Relaxed structures: Fe13Mn3

Biaxial strain was applied to Fe13Mn3 in the (001) plane. Positive strain is tensile. The atoms and the rest of the lattice relaxed, so that the only stress is the imposed one.

Fe13Mn3 (P4/mmm), -1.5% biaxial strain in the (001) plane, spin-polarized, relaxed in PBEsol (VASP):
{"group": "P4/mmm", "cell": {"a": 5.494, "c": 5.634}, "sites": [["Fe", "1b", 0, 0, 0.5], ["Fe", "2e", 0, 0.5, 0.5], ["Fe", "2f", 0, 0.5, 0], ["Fe", "8r", 0.2504, 0.2504, 0.249], ["Mn", "1a", 0, 0, 0], ["Mn", "1c", 0.5, 0.5, 0], ["Mn", "1d", 0.5, 0.5, 0.5]]}

Fe13Mn3 (P4/mmm), -0.75% biaxial strain in the (001) plane, spin-polarized, relaxed in PBEsol (VASP):
{"group": "P4/mmm", "cell": {"a": 5.536, "c": 5.578}, "sites": [["Fe", "1b", 0, 0, 0.5], ["Fe", "2e", 0, 0.5, 0.5], ["Fe", "2f", 0, 0.5, 0], ["Fe", "8r", 0.2505, 0.2505, 0.249], ["Mn", "1a", 0, 0, 0], ["Mn", "1c", 0.5, 0.5, 0], ["Mn", "1d", 0.5, 0.5, 0.5]]}

Fe13Mn3 (P4/mmm), +0.75% biaxial strain in the (001) plane, spin-polarized, relaxed in PBEsol (VASP):
{"group": "P4/mmm", "cell": {"a": 5.619, "c": 5.486}, "sites": [["Fe", "1b", 0, 0, 0.5], ["Fe", "2e", 0, 0.5, 0.5], ["Fe", "2f", 0, 0.5, 0], ["Fe", "8r", 0.2506, 0.2506, 0.249], ["Mn", "1a", 0, 0, 0], ["Mn", "1c", 0.5, 0.5, 0], ["Mn", "1d", 0.5, 0.5, 0.5]]}

Fe13Mn3 (P4/mmm), +1.5% biaxial strain in the (001) plane, spin-polarized, relaxed in PBEsol (VASP):
{"group": "P4/mmm", "cell": {"a": 5.661, "c": 5.445}, "sites": [["Fe", "1b", 0, 0, 0.5], ["Fe", "2e", 0, 0.5, 0.5], ["Fe", "2f", 0, 0.5, 0], ["Fe", "8r", 0.2507, 0.2507, 0.249], ["Mn", "1a", 0, 0, 0], ["Mn", "1c", 0.5, 0.5, 0], ["Mn", "1d", 0.5, 0.5, 0.5]]}

Fe13Mn3 (P4/mmm), +1.5% biaxial strain in the (001) plane, other dimensions held, spin-polarized, relaxed in PBEsol (VASP):
{"group": "P4/mmm", "cell": {"a": 5.661, "c": 5.53}, "sites": [["Fe", "1b", 0, 0, 0.5], ["Fe", "2e", 0, 0.5, 0.5], ["Fe", "2f", 0, 0.5, 0], ["Fe", "8r", 0.2508, 0.2508, 0.2488], ["Mn", "1a", 0, 0, 0], ["Mn", "1c", 0.5, 0.5, 0], ["Mn", "1d", 0.5, 0.5, 0.5]]}
